Relaxed structures: Zn5S3Se2

In Zn5S3Se2, one Zn atom in 25 (next to 4 S) was replaced by Al, Ga or Bi. All runs used one cell of 50 atoms, in which the atoms and the lattice relaxed.

Zn5S3Se2 (I-4m2), relaxed in r2SCAN:
{"group": "I-4m2", "cell": {"a": 3.891, "c": 27.465}, "sites": [["S", "2b", 0, 0, 0.5], ["S", "4e", 0, 0, 0.0957], ["Se", "4e", 0, 0, 0.3032], ["Zn", "2c", 0, 0.5, 0.25], ["Zn", "4f", 0, 0.5, 0.0478], ["Zn", "4f", 0, 0.5, 0.6435]]}

Al substituting for Zn (next to 4 S) in Zn5S3Se2 (I-4m2), 1 in 25, relaxed in r2SCAN:
50
Lattice="-3.9038 -7.8077 0 7.8078 -3.904 0 1.952 -5.8559 13.7781" pbc="T T T"
Zn -0.004 -7.804 0.001
Zn 3.891 -7.807 0.005
Zn 0 -3.904 0.02
Zn 3.917 -3.905 0.005
Zn 0.004 -0.004 0.001
Se -0.002 -9.757 1.461
Se 3.906 -9.763 1.461
Se -0.003 -5.858 1.472
Se 3.904 -5.856 1.466
Se 0.003 -1.95 1.472
Zn -1.947 -9.756 2.935
Zn 1.952 -9.76 2.918
Zn 5.852 -9.764 2.935
Zn 5.854 -5.869 2.93
Zn 1.953 -5.843 2.93
S 1.955 -11.713 4.244
S 1.949 -7.806 4.244
S -1.952 -7.808 4.275
S 5.849 -7.817 4.266
S 1.959 -3.895 4.266
Zn 3.893 -11.744 5.55
Zn 0.011 -7.776 5.55
Zn 3.89 -7.778 5.543
Zn 3.918 -3.934 5.543
Zn 7.808 -7.808 5.561
S 3.922 -13.667 6.891
S 0.056 -9.761 6.92
S 3.849 -9.759 6.92
S -0.018 -5.853 6.891
S 3.904 -5.856 6.894
Zn -1.963 -9.771 8.238
Al 1.952 -9.76 8.209
Zn 5.867 -9.749 8.238
Zn 5.867 -5.866 8.178
Zn 1.941 -5.845 8.178
S -1.955 -11.73 9.52
S 1.953 -11.657 9.493
S 5.856 -11.712 9.518
S 1.951 -7.863 9.493
S 5.859 -7.79 9.52
Zn 7.808 -7.808 10.85
Zn -0.033 -11.699 10.861
Zn 3.935 -11.696 10.868
Zn -0.03 -7.824 10.868
Zn 3.937 -7.821 10.861
Se 0 -13.664 12.292
Se 3.895 -13.658 12.301
Se -0.001 -9.763 12.325
Se 3.905 -9.756 12.325
Se 7.817 -9.765 12.301

Al substituting for Zn (next to 4 S) in Zn5S3Se2 (I-4m2), 1 in 25, relaxed in PBEsol:
50
Lattice="-3.8763 -7.7636 0 7.7534 -3.8822 0 1.9385 -5.8229 13.7107" pbc="T T T"
Zn -0.004 -7.76 0.002
Zn 3.864 -7.762 0.006
Zn 0 -3.882 0.02
Zn 3.89 -3.883 0.006
Zn 0.004 -0.004 0.002
Se -0.002 -9.702 1.454
Se 3.879 -9.708 1.454
Se -0.003 -5.825 1.465
Se 3.877 -5.823 1.459
Se 0.003 -1.938 1.465
Zn -1.934 -9.701 2.925
Zn 1.939 -9.705 2.908
Zn 5.811 -9.708 2.925
Zn 1.94 -5.811 2.92
Zn 5.814 -5.835 2.92
S 1.942 -11.647 4.223
S 1.936 -7.763 4.223
S 5.809 -7.772 4.244
S 1.945 -3.874 4.244
S -1.938 -7.764 4.251
Zn 3.866 -11.676 5.524
Zn 7.754 -7.764 5.534
Zn 0.011 -7.733 5.524
Zn 3.863 -7.735 5.518
Zn 3.89 -3.911 5.518
S 3.895 -13.59 6.855
S 0.043 -9.706 6.876
S 3.835 -9.704 6.876
S -0.018 -5.819 6.855
S 3.877 -5.823 6.859
Zn 1.927 -5.811 8.138
Zn 5.826 -5.835 8.138
Zn -1.949 -9.715 8.197
Al 1.939 -9.705 8.171
Zn 5.827 -9.694 8.197
S -1.942 -11.662 9.472
S 1.94 -11.606 9.453
S 5.815 -11.646 9.469
S 1.937 -7.803 9.453
S 5.819 -7.747 9.472
Zn -0.031 -11.633 10.805
Zn 3.907 -11.631 10.812
Zn -0.029 -7.778 10.812
Zn 3.909 -7.776 10.805
Zn 7.754 -7.764 10.795
Se 0.001 -13.587 12.233
Se 3.869 -13.583 12.241
Se 7.762 -9.709 12.241
Se 0 -9.708 12.264
Se 3.878 -9.702 12.264

Ga substituting for Zn (next to 4 S) in Zn5S3Se2 (I-4m2), 1 in 25, spin-polarized, relaxed in r2SCAN:
50
Lattice="-3.9031 -7.8141 0 7.8062 -3.9071 0 1.9516 -5.8606 13.7644" pbc="T T T"
Zn 0.006 -7.811 0.014
Zn 3.911 -7.817 0.008
Zn 0 -3.907 0
Zn 3.895 -3.904 0.008
Zn 7.8 -3.91 0.014
Se 0.002 -9.768 1.467
Se 3.901 -9.767 1.467
Se 0 -5.857 1.462
Se 3.903 -5.861 1.462
Se 0 -1.958 1.462
Zn -1.949 -9.774 2.922
Zn 1.952 -9.768 2.929
Zn 5.852 -9.762 2.922
Zn 1.949 -5.866 2.921
Zn 5.857 -5.855 2.921
S 1.95 -11.72 4.244
S -1.952 -7.814 4.223
S 1.953 -7.815 4.244
S 5.863 -7.806 4.232
S 1.944 -3.915 4.232
Zn 3.912 -11.741 5.539
Zn -0.009 -7.794 5.539
Zn 3.915 -7.797 5.539
Zn 3.892 -3.924 5.539
Zn 7.806 -7.814 5.555
S -0.076 -9.765 6.829
S 3.98 -9.77 6.829
S 3.884 -13.677 6.873
S 0.019 -5.858 6.873
S 3.903 -5.861 6.874
Zn 5.819 -13.664 8.199
Ga 1.952 -9.768 8.212
Zn 5.89 -9.779 8.199
Zn 5.847 -5.906 8.193
Zn 1.96 -5.815 8.193
S -1.954 -11.696 9.522
S 5.855 -11.721 9.52
S 5.857 -7.84 9.522
S 1.949 -11.817 9.571
S 1.954 -7.718 9.571
Zn 7.806 -7.814 10.842
Zn -0.022 -11.735 10.863
Zn 3.921 -11.739 10.862
Zn -0.018 -7.796 10.862
Zn 3.925 -7.8 10.863
Se 0 -13.675 12.33
Se 3.91 -13.686 12.318
Se 0.002 -9.765 12.299
Se 3.901 -9.77 12.299
Se 7.799 -9.756 12.318

Ga substituting for Zn (next to 4 S) in Zn5S3Se2 (I-4m2), 1 in 25, spin-polarized, relaxed in PBEsol:
50
Lattice="-3.8797 -7.7667 0 7.7594 -3.8834 0 1.9399 -5.825 13.687" pbc="T T T"
Zn 0.005 -7.763 0.012
Zn 3.886 -7.77 0.008
Zn 0 -3.883 0.001
Zn 3.874 -3.881 0.008
Zn 7.754 -3.887 0.012
Se 0.002 -9.708 1.459
Se 3.878 -9.709 1.459
Se -0.001 -5.821 1.456
Se 3.88 -5.825 1.455
Se 0.001 -1.946 1.456
Zn -1.937 -9.714 2.911
Zn 1.94 -9.708 2.915
Zn 5.817 -9.703 2.911
Zn 1.938 -5.829 2.909
Zn 5.821 -5.821 2.909
S 1.939 -11.649 4.221
S -1.94 -7.767 4.204
S 1.941 -7.768 4.221
S 5.826 -7.76 4.213
S 1.933 -3.89 4.213
Zn 3.887 -11.671 5.509
Zn 7.759 -7.767 5.525
Zn -0.007 -7.746 5.509
Zn 3.889 -7.749 5.509
Zn 3.871 -3.901 5.509
S 3.863 -13.594 6.835
S -0.069 -9.706 6.795
S 3.949 -9.71 6.795
S 0.017 -5.822 6.835
S 3.88 -5.825 6.836
Zn 5.812 -5.868 8.144
Zn 1.947 -5.782 8.144
Zn 5.785 -13.582 8.155
Ga 1.94 -9.708 8.165
Zn 5.854 -9.718 8.155
S 1.937 -11.736 9.511
S 5.82 -11.65 9.465
S -1.942 -11.627 9.465
S 5.822 -7.789 9.465
S 1.942 -7.681 9.511
Zn -0.023 -11.662 10.796
Zn 3.898 -11.665 10.797
Zn -0.018 -7.752 10.797
Zn 3.902 -7.755 10.796
Zn 7.759 -7.767 10.777
Se 3.886 -13.602 12.245
Se 0.002 -9.707 12.23
Se 3.878 -9.71 12.23
Se 7.754 -9.698 12.245
Se 0 -13.592 12.255

Bi substituting for Zn (next to 4 S) in Zn5S3Se2 (I-4m2), 1 in 25, spin-polarized, relaxed in r2SCAN:
50
Lattice="-3.947 -7.8978 0 7.8937 -3.9487 0 1.9733 -5.9232 13.6488" pbc="T T T"
Zn 0.013 -7.895 0.029
Zn 3.987 -7.898 0.007
Zn 7.88 -3.952 0.029
Zn 0 -3.949 0.008
Zn 3.907 -3.949 0.007
Se 0.002 -9.88 1.453
Se 3.944 -9.864 1.453
Se 0.008 -5.92 1.453
Se 3.947 -5.923 1.453
Se -0.008 -1.977 1.453
Zn -1.971 -9.884 2.881
Zn 1.973 -9.872 2.901
Zn 5.918 -9.86 2.881
Zn 1.974 -5.96 2.901
Zn 5.92 -5.886 2.901
S -1.974 -7.898 4.142
S 1.97 -11.819 4.228
S 1.977 -7.926 4.228
S 5.936 -7.874 4.159
S 1.957 -3.972 4.159
Zn 3.978 -11.864 5.479
Zn -0.032 -7.88 5.479
Zn 3.985 -7.898 5.474
Zn 7.894 -7.898 5.47
Zn 3.909 -3.948 5.474
S -0.38 -9.861 6.706
S 4.327 -9.883 6.706
S 3.849 -13.836 6.78
S 0.098 -5.908 6.78
S 3.947 -5.923 6.774
Zn 5.873 -6.122 8.086
Zn 2.02 -5.725 8.086
Zn 5.727 -13.771 8.162
Bi 1.973 -9.872 8.152
Zn 6.113 -9.922 8.162
S 5.92 -11.846 9.48
S -1.99 -11.744 9.473
S 5.936 -8 9.473
S 1.959 -12.245 9.559
S 1.987 -7.499 9.559
Zn -0.023 -11.883 10.783
Zn 3.948 -11.891 10.788
Zn -0.001 -7.853 10.788
Zn 3.97 -7.861 10.783
Zn 7.894 -7.898 10.785
Se 0.027 -9.868 12.178
Se 3.919 -9.876 12.178
Se 0 -13.821 12.271
Se 3.97 -13.84 12.252
Se 7.87 -9.853 12.252

Bi substituting for Zn (next to 4 S) in Zn5S3Se2 (I-4m2), 1 in 25, spin-polarized, relaxed in PBEsol (doubtful):
50
Lattice="-3.9181 -7.8381 0 7.8344 -3.9182 0 1.9582 -5.8781 13.6303" pbc="T T T"
Zn 0.014 -7.832 0.028
Zn 3.949 -7.839 0.013
Zn 0 -3.919 0.01
Zn 3.884 -3.917 0.013
Zn 7.819 -3.924 0.028
Se 0.002 -9.801 1.453
Se 3.913 -9.793 1.453
Se 0.004 -5.875 1.453
Se 3.917 -5.878 1.452
Se -0.004 -1.963 1.453
Zn -1.955 -9.811 2.881
Zn 1.958 -9.797 2.898
Zn 5.871 -9.784 2.881
Zn 1.957 -5.907 2.894
Zn 5.877 -5.849 2.894
S -1.959 -7.838 4.143
S 1.955 -11.737 4.216
S 1.961 -7.857 4.216
S 5.893 -7.816 4.162
S 1.941 -3.94 4.162
Zn 3.942 -11.792 5.459
Zn -0.027 -7.802 5.459
Zn 3.949 -7.816 5.455
Zn 7.834 -7.837 5.472
Zn 3.885 -3.94 5.455
S -0.338 -9.788 6.674
S 4.254 -9.806 6.674
S 3.837 -13.728 6.779
S 0.079 -5.866 6.779
S 3.917 -5.878 6.777
Zn 5.714 -13.676 8.146
Bi 1.958 -9.797 8.137
Zn 6.036 -9.836 8.146
Zn 5.838 -6.044 8.079
Zn 1.996 -5.712 8.079
S -1.973 -11.673 9.45
S 5.888 -7.921 9.45
S 5.875 -11.756 9.454
S 1.945 -12.115 9.569
S 1.97 -7.479 9.569
Zn -0.043 -11.787 10.778
Zn 3.94 -11.796 10.781
Zn -0.024 -7.798 10.781
Zn 3.959 -7.807 10.778
Zn 7.834 -7.837 10.757
Se -0.001 -13.716 12.249
Se 3.938 -13.737 12.227
Se 0.02 -9.793 12.169
Se 3.896 -9.801 12.169
Se 7.812 -9.775 12.227
